Relaxed structures: BaB2SnO6

Biaxial strain was applied to BaB2SnO6 in the (0001) plane. Positive strain is tensile. Indices refer to the conventional cell of the ordered crystal (R-3). The atoms and the rest of the lattice relaxed, so that the only stress is the imposed one.

BaB2SnO6 (R-3), relaxed in r2SCAN+SOC:
{"group": "R-3", "cell": {"a": 5.039, "c": 17.618}, "sites": [["B", "6c", 0, 0, 0.2315], ["Ba", "3a", 0, 0, 0], ["O", "18f", 0.0334, 0.5997, 0.9022], ["Sn", "3b", 0, 0, 0.5]]}

BaB2SnO6 (R-3), -0.5% biaxial strain in the (0001) plane, relaxed in r2SCAN:
{"group": "R-3", "cell": {"a": 5.015, "c": 17.751}, "sites": [["B", "6c", 0, 0, 0.2312], ["Ba", "3a", 0, 0, 0], ["O", "18f", 0.0333, 0.4306, 0.9019], ["Sn", "3b", 0, 0, 0.5]]}

BaB2SnO6 (R-3), -0.5% biaxial strain in the (0001) plane, relaxed in PBEsol:
{"group": "R-3", "cell": {"a": 5.0, "c": 17.746}, "sites": [["B", "6c", 0, 0, 0.2311], ["Ba", "3a", 0, 0, 0], ["O", "18f", 0.034, 0.4237, 0.902], ["Sn", "3b", 0, 0, 0.5]]}

BaB2SnO6 (R-3), -0.5% biaxial strain in the (0001) plane, relaxed in r2SCAN+SOC:
{"group": "R-3", "cell": {"a": 5.014, "c": 17.755}, "sites": [["B", "6c", 0, 0, 0.2312], ["Ba", "3a", 0, 0, 0], ["O", "18f", 0.0332, 0.4305, 0.9018], ["Sn", "3b", 0, 0, 0.5]]}

BaB2SnO6 (R-3), -1% biaxial strain in the (0001) plane, relaxed in r2SCAN:
{"group": "R-3", "cell": {"a": 4.989, "c": 17.892}, "sites": [["B", "6c", 0, 0, 0.2309], ["Ba", "3a", 0, 0, 0], ["O", "18f", 0.0331, 0.4273, 0.9015], ["Sn", "3b", 0, 0, 0.5]]}

BaB2SnO6 (R-3), -1% biaxial strain in the (0001) plane, relaxed in PBEsol:
{"group": "R-3", "cell": {"a": 4.975, "c": 17.876}, "sites": [["B", "6c", 0, 0, 0.2308], ["Ba", "3a", 0, 0, 0], ["O", "18f", 0.0338, 0.4207, 0.9017], ["Sn", "3b", 0, 0, 0.5]]}

BaB2SnO6 (R-3), -1% biaxial strain in the (0001) plane, relaxed in r2SCAN+SOC:
{"group": "R-3", "cell": {"a": 4.989, "c": 17.891}, "sites": [["B", "6c", 0, 0, 0.2309], ["Ba", "3a", 0, 0, 0], ["O", "18f", 0.0331, 0.6059, 0.9015], ["Sn", "3b", 0, 0, 0.5]]}

BaB2SnO6 (R-3), -1.5% biaxial strain in the (0001) plane, relaxed in r2SCAN:
{"group": "R-3", "cell": {"a": 4.964, "c": 18.027}, "sites": [["B", "6c", 0, 0, 0.2306], ["Ba", "3a", 0, 0, 0], ["O", "18f", 0.0329, 0.6089, 0.9012], ["Sn", "3b", 0, 0, 0.5]]}

BaB2SnO6 (R-3), -1.5% biaxial strain in the (0001) plane, relaxed in PBEsol:
{"group": "R-3", "cell": {"a": 4.95, "c": 18.005}, "sites": [["B", "6c", 0, 0, 0.2305], ["Ba", "3a", 0, 0, 0], ["O", "18f", 0.0336, 0.616, 0.9014], ["Sn", "3b", 0, 0, 0.5]]}

BaB2SnO6 (R-3), -1.5% biaxial strain in the (0001) plane, relaxed in r2SCAN+SOC:
{"group": "R-3", "cell": {"a": 4.964, "c": 18.025}, "sites": [["B", "6c", 0, 0, 0.2306], ["Ba", "3a", 0, 0, 0], ["O", "18f", 0.0329, 0.609, 0.9012], ["Sn", "3b", 0, 0, 0.5]]}

BaB2SnO6 (R-3), -1.5% biaxial strain in the (0001) plane, other dimensions held, relaxed in r2SCAN:
{"group": "R-3", "cell": {"a": 4.964, "c": 17.617}, "sites": [["B", "6c", 0, 0, 0.2317], ["Ba", "3a", 0, 0, 0], ["O", "18f", 0.0324, 0.6056, 0.9023], ["Sn", "3b", 0, 0, 0.5]]}

BaB2SnO6 (R-3), -1.5% biaxial strain in the (0001) plane, other dimensions held, relaxed in PBEsol:
{"group": "R-3", "cell": {"a": 4.95, "c": 17.616}, "sites": [["B", "6c", 0, 0, 0.2315], ["Ba", "3a", 0, 0, 0], ["O", "18f", 0.0332, 0.6131, 0.9024], ["Sn", "3b", 0, 0, 0.5]]}

BaB2SnO6 (R-3), -1.5% biaxial strain in the (0001) plane, other dimensions held, relaxed in r2SCAN+SOC:
{"group": "R-3", "cell": {"a": 4.964, "c": 17.618}, "sites": [["B", "6c", 0, 0, 0.2317], ["Ba", "3a", 0, 0, 0], ["O", "18f", 0.0324, 0.6057, 0.9023], ["Sn", "3b", 0, 0, 0.5]]}
